Relaxed structures: Mg2SiO4

In Mg2SiO4, one Mg atom in 8 was replaced by Zr, Rh or Hf. All runs used one cell of 28 atoms, in which the atoms and the lattice relaxed.

Mg2SiO4 (Fd-3m), relaxed in r2SCAN+D3(BJ)-ATM:
{"group": "Fd-3m", "origin": 2, "cell": {"a": 8.042}, "sites": [["Mg", "16d", 0, 0, 0.5], ["O", "32e", 0.0057, 0.0057, 0.2443], ["Si", "8a", 0.125, 0.125, 0.125]]}

Zr substituting for Mg in Mg2SiO4 (Fd-3m), 1 in 8, relaxed in HSE06:
{"group": "P2/m", "cell": {"a": 5.774, "b": 5.806, "c": 8.238, "beta": 90.94}, "sites": [["Mg", "1a", 0, 0, 0], ["Mg", "1f", 0, 0.5, 0.5], ["Mg", "1h", 0.5, 0.5, 0.5], ["Mg", "4o", 0.2455, 0.2445, 0.7487], ["O", "2m", 0.0127, 0, 0.2619], ["O", "2m", 0.4732, 0, 0.2689], ["O", "2n", 0.009, 0.5, 0.2509], ["O", "2n", 0.4928, 0.5, 0.25], ["O", "4o", 0.2449, 0.2736, 0.0204], ["O", "4o", 0.2472, 0.2381, 0.4978], ["Si", "2m", 0.243, 0, 0.3848], ["Si", "2n", 0.2472, 0.5, 0.1406], ["Zr", "1d", 0.5, 0, 0]]}

Zr substituting for Mg in Mg2SiO4 (Fd-3m), 1 in 8, relaxed in PBEsol:
{"group": "P2/m", "cell": {"a": 5.792, "b": 5.816, "c": 8.257, "beta": 90.78}, "sites": [["Mg", "1a", 0, 0, 0], ["Mg", "1f", 0, 0.5, 0.5], ["Mg", "1h", 0.5, 0.5, 0.5], ["Mg", "4o", 0.2453, 0.2444, 0.7491], ["O", "2m", 0.0125, 0, 0.2615], ["O", "2m", 0.4739, 0, 0.2668], ["O", "2n", 0.0084, 0.5, 0.2508], ["O", "2n", 0.4949, 0.5, 0.2507], ["O", "4o", 0.2467, 0.2724, 0.0202], ["O", "4o", 0.2478, 0.2389, 0.498], ["Si", "2m", 0.2428, 0, 0.3846], ["Si", "2n", 0.2488, 0.5, 0.1416], ["Zr", "1d", 0.5, 0, 0]]}

Zr substituting for Mg in Mg2SiO4 (Fd-3m), 1 in 8, relaxed in r2SCAN:
{"group": "P2/m", "cell": {"a": 5.778, "b": 5.81, "c": 8.241, "beta": 90.94}, "sites": [["Mg", "1a", 0, 0, 0], ["Mg", "1f", 0, 0.5, 0.5], ["Mg", "1h", 0.5, 0.5, 0.5], ["Mg", "4o", 0.2455, 0.2445, 0.749], ["O", "2m", 0.013, 0, 0.2618], ["O", "2m", 0.4736, 0, 0.2693], ["O", "2n", 0.0087, 0.5, 0.2509], ["O", "2n", 0.4929, 0.5, 0.2499], ["O", "4o", 0.2444, 0.2738, 0.0201], ["O", "4o", 0.2472, 0.2385, 0.4981], ["Si", "2m", 0.243, 0, 0.3852], ["Si", "2n", 0.247, 0.5, 0.1408], ["Zr", "1d", 0.5, 0, 0]]}

Zr substituting for Mg in Mg2SiO4 (Fd-3m), 1 in 8, relaxed in r2SCAN+D3(BJ)-ATM:
{"group": "P2/m", "cell": {"a": 5.765, "b": 5.796, "c": 8.217, "beta": 90.95}, "sites": [["Mg", "1a", 0, 0, 0], ["Mg", "1f", 0, 0.5, 0.5], ["Mg", "1h", 0.5, 0.5, 0.5], ["Mg", "4o", 0.2455, 0.2446, 0.7493], ["O", "2m", 0.0129, 0, 0.2616], ["O", "2m", 0.4739, 0, 0.2695], ["O", "2n", 0.0084, 0.5, 0.251], ["O", "2n", 0.493, 0.5, 0.2498], ["O", "4o", 0.244, 0.2738, 0.0196], ["O", "4o", 0.2472, 0.2388, 0.4982], ["Si", "2m", 0.243, 0, 0.3853], ["Si", "2n", 0.2468, 0.5, 0.1406], ["Zr", "1d", 0.5, 0, 0]]}

Rh substituting for Mg in Mg2SiO4 (Fd-3m), 1 in 8, spin-polarized, relaxed in HSE06:
{"group": "P2/m", "cell": {"a": 5.715, "b": 5.812, "c": 8.023, "beta": 90.92}, "sites": [["Mg", "1a", 0, 0, 0], ["Mg", "1f", 0, 0.5, 0.5], ["Mg", "1h", 0.5, 0.5, 0.5], ["Mg", "4o", 0.2532, 0.2501, 0.754], ["O", "2m", 0.0056, 0, 0.2558], ["O", "2m", 0.4809, 0, 0.2563], ["O", "2n", 0.0085, 0.5, 0.2496], ["O", "2n", 0.4881, 0.5, 0.2463], ["O", "4o", 0.2378, 0.2723, 0.0094], ["O", "4o", 0.2503, 0.2353, 0.4943], ["Rh", "1d", 0.5, 0, 0], ["Si", "2m", 0.2432, 0, 0.3769], ["Si", "2n", 0.244, 0.5, 0.1308]]}

Rh substituting for Mg in Mg2SiO4 (Fd-3m), 1 in 8, spin-polarized, relaxed in PBEsol:
{"group": "P2/m", "cell": {"a": 5.703, "b": 5.787, "c": 8.111, "beta": 91.34}, "sites": [["Mg", "1a", 0, 0, 0], ["Mg", "1f", 0, 0.5, 0.5], ["Mg", "1h", 0.5, 0.5, 0.5], ["Mg", "4o", 0.2554, 0.2482, 0.7536], ["O", "2m", 0.0044, 0, 0.255], ["O", "2m", 0.4803, 0, 0.2626], ["O", "2n", 0.0079, 0.5, 0.2479], ["O", "2n", 0.4901, 0.5, 0.2476], ["O", "4o", 0.2423, 0.2693, 0.0098], ["O", "4o", 0.2481, 0.2377, 0.4959], ["Rh", "1d", 0.5, 0, 0], ["Si", "2m", 0.242, 0, 0.3791], ["Si", "2n", 0.2453, 0.5, 0.1322]]}

Rh substituting for Mg in Mg2SiO4 (Fd-3m), 1 in 8, spin-polarized, relaxed in r2SCAN:
{"group": "P2/m", "cell": {"a": 5.716, "b": 5.818, "c": 8.032, "beta": 91.05}, "sites": [["Mg", "1a", 0, 0, 0], ["Mg", "1f", 0, 0.5, 0.5], ["Mg", "1h", 0.5, 0.5, 0.5], ["Mg", "4o", 0.2538, 0.25, 0.7544], ["O", "2m", 0.005, 0, 0.2557], ["O", "2m", 0.4806, 0, 0.2576], ["O", "2n", 0.0079, 0.5, 0.2499], ["O", "2n", 0.4884, 0.5, 0.2465], ["O", "4o", 0.2368, 0.2727, 0.0096], ["O", "4o", 0.25, 0.2356, 0.4947], ["Rh", "1d", 0.5, 0, 0], ["Si", "2m", 0.2424, 0, 0.3774], ["Si", "2n", 0.2435, 0.5, 0.1313]]}

Rh substituting for Mg in Mg2SiO4 (Fd-3m), 1 in 8, spin-polarized, relaxed in r2SCAN+D3(BJ)-ATM:
{"group": "P2/m", "cell": {"a": 5.703, "b": 5.804, "c": 8.015, "beta": 91.06}, "sites": [["Mg", "1a", 0, 0, 0], ["Mg", "1f", 0, 0.5, 0.5], ["Mg", "1h", 0.5, 0.5, 0.5], ["Mg", "4o", 0.2538, 0.25, 0.7543], ["O", "2m", 0.0047, 0, 0.2557], ["O", "2m", 0.4809, 0, 0.2576], ["O", "2n", 0.0076, 0.5, 0.25], ["O", "2n", 0.4886, 0.5, 0.2465], ["O", "4o", 0.2367, 0.2725, 0.0095], ["O", "4o", 0.25, 0.2359, 0.4948], ["Rh", "1d", 0.5, 0, 0], ["Si", "2m", 0.2424, 0, 0.3775], ["Si", "2n", 0.2434, 0.5, 0.1313]]}

Hf substituting for Mg in Mg2SiO4 (Fd-3m), 1 in 8, relaxed in HSE06:
{"group": "P2/m", "cell": {"a": 5.768, "b": 5.8, "c": 8.272, "beta": 90.91}, "sites": [["Hf", "1d", 0.5, 0, 0], ["Mg", "1a", 0, 0, 0], ["Mg", "1f", 0, 0.5, 0.5], ["Mg", "1h", 0.5, 0.5, 0.5], ["Mg", "4o", 0.246, 0.2434, 0.7479], ["O", "2m", 0.0119, 0, 0.2631], ["O", "2m", 0.4707, 0, 0.2669], ["O", "2n", 0.009, 0.5, 0.251], ["O", "2n", 0.495, 0.5, 0.2521], ["O", "4o", 0.2476, 0.2379, 0.4977], ["O", "4o", 0.249, 0.2727, 0.0241], ["Si", "2m", 0.2422, 0, 0.3847], ["Si", "2n", 0.2495, 0.5, 0.1433]]}

Hf substituting for Mg in Mg2SiO4 (Fd-3m), 1 in 8, relaxed in PBEsol:
{"group": "P2/m", "cell": {"a": 5.786, "b": 5.812, "c": 8.28, "beta": 90.74}, "sites": [["Hf", "1d", 0.5, 0, 0], ["Mg", "1a", 0, 0, 0], ["Mg", "1f", 0, 0.5, 0.5], ["Mg", "1h", 0.5, 0.5, 0.5], ["Mg", "4o", 0.2458, 0.2437, 0.7485], ["O", "2m", 0.0116, 0, 0.2622], ["O", "2m", 0.4717, 0, 0.2645], ["O", "2n", 0.0086, 0.5, 0.2507], ["O", "2n", 0.4969, 0.5, 0.2525], ["O", "4o", 0.2482, 0.2386, 0.4979], ["O", "4o", 0.2508, 0.2714, 0.023], ["Si", "2m", 0.2421, 0, 0.3843], ["Si", "2n", 0.2511, 0.5, 0.1436]]}

Hf substituting for Mg in Mg2SiO4 (Fd-3m), 1 in 8, relaxed in r2SCAN:
{"group": "P2/m", "cell": {"a": 5.772, "b": 5.802, "c": 8.262, "beta": 90.9}, "sites": [["Hf", "1d", 0.5, 0, 0], ["Mg", "1a", 0, 0, 0], ["Mg", "1f", 0, 0.5, 0.5], ["Mg", "1h", 0.5, 0.5, 0.5], ["Mg", "4o", 0.2461, 0.2435, 0.7487], ["O", "2m", 0.0122, 0, 0.2627], ["O", "2m", 0.471, 0, 0.2668], ["O", "2n", 0.0088, 0.5, 0.2507], ["O", "2n", 0.4949, 0.5, 0.2517], ["O", "4o", 0.2477, 0.2382, 0.498], ["O", "4o", 0.2488, 0.2727, 0.0231], ["Si", "2m", 0.2423, 0, 0.3849], ["Si", "2n", 0.2493, 0.5, 0.1428]]}

Hf substituting for Mg in Mg2SiO4 (Fd-3m), 1 in 8, relaxed in r2SCAN+D3(BJ)-ATM:
{"group": "P2/m", "cell": {"a": 5.759, "b": 5.79, "c": 8.236, "beta": 90.95}, "sites": [["Hf", "1d", 0.5, 0, 0], ["Mg", "1a", 0, 0, 0], ["Mg", "1f", 0, 0.5, 0.5], ["Mg", "1h", 0.5, 0.5, 0.5], ["Mg", "4o", 0.2462, 0.2436, 0.7491], ["O", "2m", 0.012, 0, 0.2623], ["O", "2m", 0.4712, 0, 0.267], ["O", "2n", 0.0085, 0.5, 0.2507], ["O", "2n", 0.4951, 0.5, 0.2516], ["O", "4o", 0.2476, 0.2385, 0.4982], ["O", "4o", 0.2483, 0.2727, 0.0225], ["Si", "2m", 0.2422, 0, 0.3851], ["Si", "2n", 0.249, 0.5, 0.1427]]}
